Relaxed structures: MgZnO2

In MgZnO2, every O atom was replaced by Se or Te. Each began in the structure of MgZnO2, and the atoms and the lattice relaxed within its symmetry.

MgZnSe2 (R3m), relaxed in PBE (VASP):
{"group": "R3m", "cell": {"a": 4.146, "c": 20.368}, "sites": [["Mg", "3a", 0, 0, 0.0001], ["Se", "3a", 0, 0, 0.3778], ["Se", "3a", 0, 0, 0.8723], ["Zn", "3a", 0, 0, 0.4998]]}

MgZnTe2 (R3m), relaxed in PBE (VASP):
{"group": "R3m", "cell": {"a": 4.479, "c": 22.098}, "sites": [["Mg", "3a", 0, 0, 0.9996], ["Te", "3a", 0, 0, 0.3787], ["Te", "3a", 0, 0, 0.8718], ["Zn", "3a", 0, 0, 0.5]]}
